Relaxed structures: Mg3BN3

Films of Mg3BN3 with (0001) faces were cut to different thicknesses. Each has the bulk's composition, and bare surfaces. Indices refer to the conventional cell of the ordered crystal (P63/m). The in-plane lattice was held at the bulk's, and all atoms relaxed.

Mg3BN3 (P63/m), relaxed in r2SCAN+D4 (VASP):
{"group": "P6_3/m", "cell": {"a": 6.014, "c": 4.448}, "sites": [["B", "2c", "1/3", "2/3", 0.25], ["Mg", "6h", 0.0776, 0.7239, 0.75], ["N", "6h", 0.0972, 0.6914, 0.25]]}

The (0001) surface of Mg3BN3 (P63/m), 4.5 Å film, relaxed in HSE06 (VASP):
14
Lattice="6.0218 0 0 -3.0109 5.215 0 0 0 15.2319" pbc="T T F"
N 0.684 2.125 6.44
B 0 3.477 6.355
N -1.512 3.56 6.44
N 0.828 4.745 6.44
Mg 1.877 0.377 6.562
Mg 4.757 1.437 6.562
Mg 2.399 3.401 6.562
Mg 0.612 1.814 8.67
Mg -1.746 3.778 8.67
Mg 1.134 4.838 8.67
N 2.183 0.47 8.792
N 4.523 1.655 8.792
N 2.327 3.09 8.792
B 3.011 1.738 8.877

The (0001) surface of Mg3BN3 (P63/m), 4.5 Å film, relaxed in PBEsol (VASP):
14
Lattice="6.0407 0 0 -3.0204 5.2314 0 0 0 15.2319" pbc="T T F"
N 0.685 2.133 6.442
B 0 3.488 6.358
N -1.516 3.572 6.442
N 0.831 4.758 6.442
Mg 1.88 0.384 6.559
Mg 4.768 1.436 6.559
Mg 2.413 3.411 6.559
Mg 0.608 1.82 8.673
Mg -1.748 3.795 8.673
Mg 1.14 4.848 8.673
N 2.189 0.473 8.79
N 4.536 1.659 8.79
N 2.336 3.099 8.79
B 3.02 1.744 8.874

The (0001) surface of Mg3BN3 (P63/m), 4.5 Å film, relaxed in r2SCAN (VASP):
14
Lattice="6.0285 0 0 -3.0142 5.2208 0 0 0 15.2319" pbc="T T F"
N 0.687 2.125 6.444
B 0 3.481 6.354
N -1.517 3.563 6.444
N 0.83 4.753 6.444
Mg 1.879 0.375 6.559
Mg 4.764 1.44 6.559
Mg 2.4 3.406 6.559
Mg 0.615 1.815 8.673
Mg -1.75 3.781 8.673
Mg 1.135 4.846 8.673
N 2.184 0.468 8.788
N 4.532 1.657 8.788
N 2.327 3.096 8.788
B 3.014 1.74 8.878

The (0001) surface of Mg3BN3 (P63/m), 4.5 Å film, relaxed in r2SCAN+D4 (VASP):
14
Lattice="6.0135 0 0 -3.0067 5.2078 0 0 0 15.2319" pbc="T T F"
N 0.687 2.118 6.444
B 0 3.472 6.354
N -1.516 3.554 6.444
N 0.829 4.744 6.444
Mg 1.873 0.375 6.558
Mg 4.752 1.435 6.558
Mg 2.395 3.398 6.558
Mg 0.612 1.81 8.674
Mg -1.745 3.773 8.674
Mg 1.133 4.833 8.674
N 2.178 0.464 8.788
N 4.523 1.654 8.788
N 2.319 3.09 8.788
B 3.007 1.736 8.878

The (0001) surface of Mg3BN3 (P63/m), 6.7 Å film, relaxed in HSE06 (VASP):
21
Lattice="6.0218 0 0 -3.0109 5.215 0 0 0 17.4639" pbc="T T F"
N 0.692 2.134 6.446
N -1.508 3.549 6.446
B 0 3.477 6.354
N 0.816 4.747 6.446
Mg 1.85 0.374 6.551
Mg 4.773 1.415 6.551
Mg 2.41 3.426 6.551
N 2.138 0.516 8.732
N 4.506 1.594 8.732
B 3.011 1.738 8.732
Mg 0.614 1.881 8.732
N 2.389 3.105 8.732
Mg -1.689 3.742 8.732
Mg 1.075 4.806 8.732
Mg 1.85 0.374 10.912
Mg 4.773 1.415 10.912
Mg 2.41 3.426 10.912
N 0.692 2.134 11.017
N -1.508 3.549 11.017
N 0.816 4.747 11.017
B 0 3.477 11.109

The (0001) surface of Mg3BN3 (P63/m), 6.7 Å film, relaxed in PBEsol (VASP):
21
Lattice="6.0407 0 0 -3.0204 5.2314 0 0 0 17.4639" pbc="T T F"
N 0.692 2.141 6.448
B 0 3.488 6.357
N -1.512 3.561 6.448
N 0.82 4.76 6.448
Mg 1.854 0.381 6.549
Mg 4.784 1.415 6.549
Mg 2.424 3.435 6.549
N 2.146 0.516 8.732
N 4.521 1.6 8.732
B 3.02 1.744 8.732
Mg 0.61 1.886 8.732
N 2.394 3.115 8.732
Mg -1.692 3.761 8.732
Mg 1.083 4.817 8.732
Mg 1.854 0.381 10.915
Mg 4.784 1.415 10.915
Mg 2.424 3.435 10.915
N 0.692 2.141 11.016
N -1.512 3.561 11.016
N 0.82 4.76 11.016
B 0 3.488 11.107

The (0001) surface of Mg3BN3 (P63/m), 6.7 Å film, relaxed in r2SCAN (VASP):
21
Lattice="6.0285 0 0 -3.0142 5.2208 0 0 0 17.4639" pbc="T T F"
N 0.694 2.134 6.449
B 0 3.481 6.353
N -1.513 3.553 6.449
N 0.819 4.755 6.449
Mg 1.853 0.373 6.55
Mg 4.779 1.419 6.55
Mg 2.41 3.429 6.55
N 2.14 0.512 8.732
N 4.515 1.597 8.732
B 3.014 1.74 8.732
Mg 0.618 1.881 8.732
N 2.388 3.112 8.732
Mg -1.694 3.745 8.732
Mg 1.076 4.816 8.732
Mg 1.853 0.373 10.914
Mg 4.779 1.419 10.914
Mg 2.41 3.429 10.914
N 0.694 2.134 11.015
N -1.513 3.553 11.015
N 0.819 4.755 11.015
B 0 3.481 11.111

The (0001) surface of Mg3BN3 (P63/m), 6.7 Å film, relaxed in r2SCAN+D4 (VASP):
21
Lattice="6.0135 0 0 -3.0067 5.2078 0 0 0 17.4639" pbc="T T F"
B 0 3.472 6.355
N 0.694 2.127 6.451
N -1.512 3.543 6.451
N 0.818 4.746 6.451
Mg 1.848 0.373 6.551
Mg 4.767 1.414 6.551
Mg 2.405 3.421 6.551
N 2.134 0.508 8.732
N 4.507 1.594 8.732
B 3.007 1.736 8.732
Mg 0.616 1.875 8.732
N 2.379 3.106 8.732
Mg -1.69 3.737 8.732
Mg 1.075 4.803 8.732
Mg 1.848 0.373 10.913
Mg 4.767 1.414 10.913
Mg 2.405 3.421 10.913
N 0.694 2.127 11.013
N -1.512 3.543 11.013
N 0.818 4.746 11.013
B 0 3.472 11.109

The (0001) surface of Mg3BN3 (P63/m), 8.9 Å film, relaxed in HSE06 (VASP):
28
Lattice="6.0218 0 0 -3.0109 5.215 0 0 0 19.6958" pbc="T T F"
N 0.69 2.132 6.442
B 0 3.477 6.352
N -1.509 3.551 6.442
N 0.819 4.746 6.442
Mg 1.854 0.375 6.548
Mg 4.77 1.418 6.548
Mg 2.409 3.422 6.548
N 2.148 0.513 8.736
N 4.503 1.604 8.736
B 3.011 1.738 8.728
Mg 0.604 1.859 8.724
N 2.381 3.098 8.736
Mg -1.702 3.763 8.724
Mg 1.099 4.808 8.724
Mg 1.912 0.407 10.972
Mg 4.713 1.452 10.972
N 0.63 2.117 10.96
Mg 2.407 3.356 10.972
B 0 3.477 10.968
N -1.492 3.611 10.96
N 0.862 4.702 10.96
Mg 0.602 1.793 13.148
Mg -1.759 3.797 13.148
Mg 1.156 4.84 13.148
N 2.192 0.469 13.254
B 3.011 1.738 13.344
N 4.52 1.664 13.254
N 2.321 3.083 13.254

The (0001) surface of Mg3BN3 (P63/m), 8.9 Å film, relaxed in PBEsol (VASP):
28
Lattice="6.0407 0 0 -3.0204 5.2314 0 0 0 19.6958" pbc="T T F"
N 0.69 2.139 6.447
B 0 3.488 6.358
N -1.513 3.564 6.447
N 0.822 4.76 6.447
Mg 1.858 0.382 6.549
Mg 4.781 1.418 6.549
Mg 2.422 3.431 6.549
N 2.155 0.514 8.738
N 4.518 1.609 8.738
B 3.02 1.744 8.729
Mg 0.599 1.866 8.726
N 2.388 3.108 8.738
Mg -1.704 3.779 8.726
Mg 1.105 4.817 8.726
Mg 1.916 0.414 10.969
Mg 4.724 1.452 10.969
N 0.632 2.123 10.958
Mg 2.421 3.365 10.969
B 0 3.488 10.967
N -1.498 3.622 10.958
N 0.865 4.718 10.958
Mg 0.598 1.8 13.146
Mg -1.76 3.814 13.146
Mg 1.162 4.849 13.146
N 2.198 0.472 13.248
N 4.533 1.668 13.248
N 2.33 3.092 13.248
B 3.02 1.744 13.338

The (0001) surface of Mg3BN3 (P63/m), 8.9 Å film, relaxed in r2SCAN (VASP):
28
Lattice="6.0285 0 0 -3.0142 5.2208 0 0 0 19.6958" pbc="T T F"
N 0.692 2.132 6.444
B 0 3.481 6.351
N -1.514 3.555 6.444
N 0.822 4.754 6.444
Mg 1.858 0.374 6.546
Mg 4.776 1.422 6.546
Mg 2.409 3.425 6.546
N 2.15 0.509 8.736
N 4.512 1.607 8.736
B 3.014 1.74 8.728
Mg 0.607 1.86 8.725
N 2.381 3.104 8.736
Mg -1.707 3.765 8.725
Mg 1.1 4.817 8.725
Mg 1.914 0.404 10.97
Mg 4.721 1.456 10.97
N 0.634 2.116 10.96
Mg 2.407 3.361 10.97
B 0 3.481 10.968
N -1.498 3.614 10.96
N 0.864 4.711 10.96
Mg 0.605 1.796 13.15
Mg -1.762 3.799 13.15
Mg 1.157 4.847 13.15
N 2.192 0.466 13.251
B 3.014 1.74 13.345
N 4.528 1.665 13.251
N 2.322 3.089 13.251

The (0001) surface of Mg3BN3 (P63/m), 8.9 Å film, relaxed in r2SCAN+D4 (VASP):
28
Lattice="6.0135 0 0 -3.0067 5.2078 0 0 0 19.6958" pbc="T T F"
B 0 3.472 6.358
N 0.692 2.125 6.452
N -1.513 3.546 6.452
N 0.821 4.745 6.452
Mg 1.853 0.374 6.552
Mg 4.764 1.418 6.552
Mg 2.404 3.417 6.552
N 2.143 0.506 8.739
N 4.504 1.603 8.739
B 3.007 1.736 8.731
Mg 0.605 1.856 8.729
N 2.373 3.099 8.739
Mg -1.703 3.756 8.729
Mg 1.097 4.804 8.729
Mg 1.91 0.403 10.966
Mg 4.709 1.452 10.966
N 0.634 2.109 10.957
Mg 2.401 3.352 10.966
B 0 3.472 10.965
N -1.497 3.605 10.957
N 0.864 4.702 10.957
Mg 0.603 1.791 13.144
Mg -1.757 3.79 13.144
Mg 1.154 4.834 13.144
N 2.186 0.463 13.244
N 4.519 1.662 13.244
N 2.315 3.083 13.244
B 3.007 1.736 13.337

The (0001) surface of Mg3BN3 (P63/m), 11.2 Å film, relaxed in HSE06 (VASP):
35
Lattice="6.0218 0 0 -3.0109 5.215 0 0 0 21.9277" pbc="T T F"
N 0.69 2.133 6.44
B 0 3.477 6.35
N -1.509 3.551 6.44
N 0.819 4.746 6.44
Mg 1.854 0.375 6.546
Mg 4.77 1.418 6.546
Mg 2.409 3.422 6.546
N 2.146 0.514 8.734
N 4.503 1.601 8.734
B 3.011 1.738 8.728
Mg 0.605 1.863 8.721
N 2.383 3.099 8.734
Mg -1.7 3.759 8.721
Mg 1.095 4.807 8.721
Mg 1.887 0.405 10.964
Mg 4.727 1.431 10.964
N 0.637 2.125 10.964
Mg 2.419 3.378 10.964
B 0 3.477 10.964
N -1.489 3.601 10.964
N 0.852 4.704 10.964
N 2.146 0.514 13.194
N 4.503 1.601 13.194
B 3.011 1.738 13.2
Mg 0.605 1.863 13.206
N 2.383 3.099 13.194
Mg -1.7 3.759 13.206
Mg 1.095 4.807 13.206
Mg 1.854 0.375 15.381
Mg 4.77 1.418 15.381
Mg 2.409 3.422 15.381
N 0.69 2.133 15.488
N -1.509 3.551 15.488
N 0.819 4.746 15.488
B 0 3.477 15.578

The (0001) surface of Mg3BN3 (P63/m), 11.2 Å film, relaxed in PBEsol (VASP):
35
Lattice="6.0407 0 0 -3.0204 5.2314 0 0 0 21.9277" pbc="T T F"
N 0.691 2.14 6.446
B 0 3.488 6.356
N -1.513 3.563 6.446
N 0.822 4.76 6.446
Mg 1.857 0.382 6.549
Mg 4.781 1.417 6.549
Mg 2.423 3.432 6.549
N 2.153 0.515 8.736
N 4.519 1.607 8.736
B 3.02 1.744 8.73
Mg 0.601 1.87 8.725
N 2.39 3.11 8.736
Mg -1.701 3.776 8.725
Mg 1.1 4.817 8.725
Mg 1.891 0.413 10.964
Mg 4.738 1.432 10.964
N 0.639 2.13 10.964
Mg 2.432 3.387 10.964
B 0 3.488 10.964
N -1.495 3.613 10.964
N 0.856 4.72 10.964
N 2.153 0.515 13.191
N 4.519 1.607 13.191
B 3.02 1.744 13.197
Mg 0.601 1.87 13.203
N 2.39 3.11 13.191
Mg -1.701 3.776 13.203
Mg 1.1 4.817 13.203
Mg 1.857 0.382 15.378
Mg 4.781 1.417 15.378
Mg 2.423 3.432 15.378
N 0.691 2.14 15.481
N -1.513 3.563 15.481
N 0.822 4.76 15.481
B 0 3.488 15.572

The (0001) surface of Mg3BN3 (P63/m), 11.2 Å film, relaxed in r2SCAN (VASP):
35
Lattice="6.0285 0 0 -3.0142 5.2208 0 0 0 21.9277" pbc="T T F"
N 0.692 2.132 6.446
B 0 3.481 6.351
N -1.514 3.555 6.446
N 0.821 4.754 6.446
Mg 1.857 0.374 6.547
Mg 4.776 1.421 6.547
Mg 2.41 3.426 6.547
N 2.147 0.51 8.735
N 4.513 1.604 8.735
B 3.014 1.74 8.729
Mg 0.609 1.864 8.724
N 2.383 3.106 8.735
Mg -1.704 3.762 8.724
Mg 1.096 4.816 8.724
Mg 1.89 0.403 10.964
Mg 4.734 1.435 10.964
N 0.64 2.124 10.964
Mg 2.418 3.382 10.964
B 0 3.481 10.964
N -1.495 3.605 10.964
N 0.855 4.713 10.964
N 2.147 0.51 13.193
N 4.513 1.604 13.193
B 3.014 1.74 13.199
Mg 0.609 1.864 13.204
N 2.383 3.106 13.193
Mg -1.704 3.762 13.204
Mg 1.096 4.816 13.204
Mg 1.857 0.374 15.38
Mg 4.776 1.421 15.38
Mg 2.41 3.426 15.38
N 0.692 2.132 15.482
N -1.514 3.555 15.482
N 0.821 4.754 15.482
B 0 3.481 15.577

The (0001) surface of Mg3BN3 (P63/m), 11.2 Å film, relaxed in r2SCAN+D4 (VASP):
35
Lattice="6.0135 0 0 -3.0067 5.2078 0 0 0 21.9277" pbc="T T F"
B 0 3.472 6.362
N 0.692 2.125 6.456
N -1.512 3.546 6.456
N 0.82 4.745 6.456
Mg 1.852 0.374 6.557
Mg 4.764 1.417 6.557
Mg 2.404 3.417 6.557
N 2.141 0.507 8.742
N 4.504 1.6 8.742
B 3.007 1.736 8.736
Mg 0.607 1.86 8.732
N 2.375 3.101 8.742
Mg -1.7 3.752 8.732
Mg 1.093 4.804 8.732
Mg 1.886 0.402 10.964
Mg 4.722 1.432 10.964
N 0.64 2.116 10.964
Mg 2.412 3.373 10.964
B 0 3.472 10.964
N -1.494 3.596 10.964
N 0.854 4.704 10.964
N 2.141 0.507 13.186
N 4.504 1.6 13.186
B 3.007 1.736 13.191
Mg 0.607 1.86 13.196
N 2.375 3.101 13.186
Mg -1.7 3.752 13.196
Mg 1.093 4.804 13.196
Mg 1.852 0.374 15.371
Mg 4.764 1.417 15.371
Mg 2.404 3.417 15.371
N 0.692 2.125 15.471
N -1.512 3.546 15.471
N 0.82 4.745 15.471
B 0 3.472 15.566
